Ti3Zn2Ge (P4/mmm)

Ti3Zn2Ge was built from Ti3Zn2Ga (P4/mmm) by replacing Ga by Ge.

How was it computed?
Structure relaxed by r2SCAN in our DFT code. Also run on that structure: the hybrid HSE06 (our DFT code).

Computing times, on virtual CPUs of a shared AMD EPYC server
Method | k-points | One run
r2SCAN (our DFT code) | 14×14×3 | 87 s on 1 CPU
LAK (VASP) | 14×14×3 | not given
HSE06 (our DFT code) | 11×11×3 | 72 s on 8 CPUs
PBEsol+DMFT (w2dynamics) | 16×16×4 | not given
One run is the wall time to compute the 6-atom cell from scratch, at fixed geometry with those k-points, plus any analysis of its bands, orbitals and charges, which differs between methods. DMFT's k-points and times are for primitive cells, which can have fewer atoms, and one run covers its bands and all the iterations of its loop.

r2SCAN tends to overstate a metal's moments. The plasma energy is the unscreened one, from the bands' slopes on the Fermi surface, which was sampled on a fine grid of its own, and not on the k-mesh. It is not the plasmon's energy, which is shifted by transitions between bands. Among metals that have been measured, Drude fits to optical data mostly come within 10% of such values for simple and noble metals. They are up to about 40% lower for transition metals and their compounds, and lower still for strongly correlated ones. The mean over directions is a root mean square, and can be far from the value in any one direction: here the values in the basal plane and along c differ by a factor of up to 1.8. HSE06 tends to make a metal's bands too wide and its moments too large, so a GGA is often nearer to measurement. Bulk Ti3Zn2Ge was computed with parallel spins. At its relaxed geometry under PBEsol, one antiparallel start ends within 15 meV per magnetic atom, so the true order is left open. That test may not hold for r2SCAN, which finds much larger moments.

Where are the atoms?
The crystal is tetragonal (P4/mmm). Its primitive cell in POSCAR format:
Ti3Zn2Ge
1.0
2.7935 0 0
0 2.7935 0
0 0 11.8115
Ti Zn Ge
3 2 1
Direct
0 0 0
0 0 0.3348
0 0 0.6652
0.5 0.5 0.1676
0.5 0.5 0.8324
0.5 0.5 0.5

What is known of its stability?
At 0 K, PBEsol in our DFT code finds no imaginary vibration at the zone centre.

What does the calculation predict?
Formation energy (eV/atom): r2SCAN gives −0.308
Spin moment per atom (μB): r2SCAN gives 0.20, HSE06 gives 0.27
Volume per atom (Å³): r2SCAN gives 15.36
Drude plasma energy (mean over directions), in eV: r2SCAN gives 4.15

It has no band gap in r2SCAN, and the states at the Fermi level are mainly Ti d. It has none in HSE06 either. All-electron LDA (VWN) in the program FLEUR disagrees on the spin moment per atom, giving 0.00 μB. Local-orbital AM05 in the program SIESTA disagrees on the spin moment per atom, giving 0.00 μB. Dynamical mean-field theory (PBEsol+DMFT in w2dynamics; U = 3.7 eV and J = 0.57 eV on Ti d) describes the paramagnet at 600 K. Such results depend on U and J. The paramagnet is a Fermi liquid. It has a mass enhancement of 1.4 and no large unscreened d moment.